Relaxed structures: Sr2MgPd3Ge4

One point defect at a time was put into Sr2MgPd3Ge4: Ge vacancy (site 1 of 3); Mg-on-Ge antisite (site 1 of 3); Mg-on-Pd antisite (5-fold site). The perfect cell has 30 atoms. Its lattice was held, and the atoms relaxed.

Sr2MgPd3Ge4 (P-4m2), relaxed in r2SCAN:
{"group": "P-4m2", "cell": {"a": 4.39, "c": 10.616}, "sites": [["Ge", "1c", 0.5, 0.5, 0.5], ["Ge", "1d", 0, 0, 0.5], ["Ge", "2g", 0, 0.5, 0.1415], ["Mg", "1a", 0, 0, 0], ["Pd", "1b", 0.5, 0.5, 0], ["Pd", "2g", 0, 0.5, 0.3803], ["Sr", "2g", 0, 0.5, 0.7437]]}

Sr2MgPd3Ge4 (P-4m2), relaxed in PBEsol:
{"group": "P-4m2", "cell": {"a": 4.348, "c": 10.567}, "sites": [["Ge", "1c", 0.5, 0.5, 0.5], ["Ge", "1d", 0, 0, 0.5], ["Ge", "2g", 0, 0.5, 0.1426], ["Mg", "1a", 0, 0, 0], ["Pd", "1b", 0.5, 0.5, 0], ["Pd", "2g", 0, 0.5, 0.3791], ["Sr", "2g", 0, 0.5, 0.7436]]}

A neutral Ge vacancy (site 1 of 3) in Sr2MgPd3Ge4 (P-4m2), 30-atom cell, relaxed in r2SCAN:
{"group": "C222", "cell": {"a": 6.208, "b": 18.624, "c": 10.616}, "sites": [["Ge", "2d", 0, 0, 0.5], ["Ge", "4h", 0, 0.1706, 0.5], ["Ge", "4h", 0, 0.3341, 0.5], ["Ge", "4k", 0.25, 0.25, 0.1387], ["Ge", "8l", 0.2484, 0.4182, 0.8532], ["Mg", "2a", 0, 0, 0], ["Mg", "4g", 0, 0.3366, 0], ["Pd", "2b", 0, 0.5, 0], ["Pd", "4g", 0, 0.1633, 0], ["Pd", "4k", 0.25, 0.25, 0.3771], ["Pd", "8l", 0.2486, 0.0843, 0.6144], ["Sr", "4k", 0.25, 0.25, 0.747], ["Sr", "8l", 0.2498, 0.0828, 0.2627]]}

A neutral Ge vacancy (site 1 of 3) in Sr2MgPd3Ge4 (P-4m2), 30-atom cell, relaxed in PBEsol:
{"group": "C222", "cell": {"a": 6.149, "b": 18.447, "c": 10.567}, "sites": [["Ge", "2d", 0, 0, 0.5], ["Ge", "4h", 0, 0.1686, 0.5], ["Ge", "4h", 0, 0.3345, 0.5], ["Ge", "4k", 0.25, 0.25, 0.1413], ["Ge", "8l", 0.2487, 0.4179, 0.8523], ["Mg", "2a", 0, 0, 0], ["Mg", "4g", 0, 0.3359, 0], ["Pd", "2b", 0, 0.5, 0], ["Pd", "4g", 0, 0.1638, 0], ["Pd", "4k", 0.25, 0.25, 0.3781], ["Pd", "8l", 0.2471, 0.4174, 0.615], ["Sr", "4k", 0.25, 0.25, 0.7452], ["Sr", "8l", 0.2491, 0.0829, 0.262]]}

A neutral Mg-on-Ge antisite (site 1 of 3) in Sr2MgPd3Ge4 (P-4m2), 30-atom cell, relaxed in r2SCAN:
{"group": "C222", "cell": {"a": 6.208, "b": 18.624, "c": 10.616}, "sites": [["Ge", "2d", 0, 0, 0.5], ["Ge", "4h", 0, 0.1694, 0.5], ["Ge", "4h", 0, 0.3378, 0.5], ["Ge", "4k", 0.25, 0.25, 0.1434], ["Ge", "8l", 0.2455, 0.4172, 0.8598], ["Mg", "2a", 0, 0, 0], ["Mg", "2c", 0, 0.5, 0.5], ["Mg", "4g", 0, 0.3316, 0], ["Pd", "2b", 0, 0.5, 0], ["Pd", "4g", 0, 0.1662, 0], ["Pd", "4k", 0.25, 0.25, 0.3826], ["Pd", "8l", 0.2395, 0.0854, 0.6243], ["Sr", "4k", 0.25, 0.25, 0.7438], ["Sr", "8l", 0.2457, 0.085, 0.2525]]}

A neutral Mg-on-Ge antisite (site 1 of 3) in Sr2MgPd3Ge4 (P-4m2), 30-atom cell, relaxed in PBEsol:
{"group": "C222", "cell": {"a": 6.149, "b": 18.447, "c": 10.567}, "sites": [["Ge", "2d", 0, 0, 0.5], ["Ge", "4h", 0, 0.1694, 0.5], ["Ge", "4h", 0, 0.3371, 0.5], ["Ge", "4k", 0.25, 0.25, 0.1443], ["Ge", "8l", 0.2457, 0.4171, 0.8588], ["Mg", "2a", 0, 0, 0], ["Mg", "2c", 0, 0.5, 0.5], ["Mg", "4g", 0, 0.3316, 0], ["Pd", "2b", 0, 0.5, 0], ["Pd", "4g", 0, 0.1662, 0], ["Pd", "4k", 0.25, 0.25, 0.381], ["Pd", "8l", 0.2391, 0.0857, 0.6249], ["Sr", "4k", 0.25, 0.25, 0.7439], ["Sr", "8l", 0.2464, 0.0848, 0.2528]]}

A neutral Mg-on-Pd antisite (5-fold site) in Sr2MgPd3Ge4 (P-4m2), 30-atom cell, relaxed in r2SCAN:
30
Lattice="4.3897 4.3897 0 -8.7795 4.3897 0 0 0 10.6161" pbc="T T T"
Mg -0.001 0.008 0.008
Pd -2.21 2.181 0.005
Pd 2.21 2.209 0.005
Mg -4.39 4.39 0.021
Mg 0.001 4.381 0.008
Pd -2.195 6.585 0.016
Ge -6.589 4.407 1.504
Ge -2.191 4.373 1.504
Ge 2.195 4.39 1.499
Sr -4.415 2.22 2.666
Sr 0 2.195 2.735
Sr -4.365 6.559 2.666
Pd -6.582 4.379 4.03
Pd -2.197 4.401 4.03
Pd 2.195 4.39 3.996
Ge -2.377 2.196 5.255
Ge -4.39 4.39 5.28
Ge 0.01 4.585 5.255
Ge -6.403 6.583 5.255
Ge -2.195 6.585 5.286
Ge -4.4 8.585 5.255
Mg 0 2.195 6.528
Pd -4.455 2.269 6.674
Pd -4.324 6.51 6.674
Sr -6.581 4.378 7.915
Sr -2.198 4.402 7.915
Sr 2.195 4.39 7.886
Ge -4.39 2.2 9.169
Ge 0 2.195 9.184
Ge -4.389 6.58 9.169

A neutral Mg-on-Pd antisite (5-fold site) in Sr2MgPd3Ge4 (P-4m2), 30-atom cell, relaxed in PBEsol:
30
Lattice="4.348 4.348 0 -8.6961 4.348 0 0 0 10.5675" pbc="T T T"
Pd -2.203 2.166 0.012
Mg -4.348 4.348 0.017
Mg -0.009 4.381 0.012
Pd -6.493 6.53 0.012
Pd -2.174 6.522 0.008
Mg -4.339 8.663 0.012
Ge -2.176 4.339 1.51
Ge 2.174 4.348 1.495
Ge -6.52 4.357 1.51
Sr -4.372 2.2 2.671
Sr 0 2.174 2.693
Sr -4.324 6.496 2.671
Pd -6.524 4.341 3.998
Pd 2.174 4.348 3.964
Pd -2.172 4.355 3.998
Ge -2.312 2.174 5.224
Ge 0.01 4.496 5.226
Ge -6.384 6.522 5.224
Ge -4.358 8.548 5.226
Ge -4.348 4.348 5.255
Ge -2.174 6.522 5.263
Pd -4.391 2.226 6.621
Mg 0 2.174 6.578
Pd -4.306 6.47 6.621
Sr -6.512 4.328 7.87
Sr 2.174 4.348 7.869
Sr -2.184 4.368 7.87
Ge -4.351 2.191 9.091
Ge -4.345 6.505 9.091
Ge 0 2.174 9.196
